Relaxed structures: Ca2N

In Ca2N, every Ca atom was replaced by Sr or Ba. Each began in the structure of Ca2N, and the atoms and the lattice relaxed within its symmetry.

Sr2N (R-3m), relaxed in PBEsol (VASP):
{"group": "R-3m", "cell": {"a": 3.798, "c": 20.665}, "sites": [["N", "3a", 0, 0, 0], ["Sr", "6c", 0, 0, 0.2674]]}

Ba2N (R-3m), relaxed in PBEsol (VASP):
{"group": "R-3m", "cell": {"a": 3.921, "c": 22.45}, "sites": [["Ba", "6c", 0, 0, 0.2674], ["N", "3a", 0, 0, 0]]}

Ba2N (R-3m), relaxed in PBE (SIESTA):
{"group": "R-3m", "cell": {"a": 3.992, "c": 22.065}, "sites": [["Ba", "6c", 0, 0, 0.265], ["N", "3a", 0, 0, 0]]}

Sr2N (R-3m), held on the lattice of Ca2N, relaxed in PBEsol (VASP):
{"group": "R-3m", "cell": {"a": 3.562, "c": 19.032}, "sites": [["N", "3a", 0, 0, 0], ["Sr", "6c", 0, 0, 0.2608]]}

Sr2N (R-3m), held on the lattice of Ca2N, relaxed in PBE (SIESTA):
{"group": "R-3m", "cell": {"a": 3.595, "c": 19.038}, "sites": [["N", "3a", 0, 0, 0], ["Sr", "6c", 0, 0, 0.2604]]}
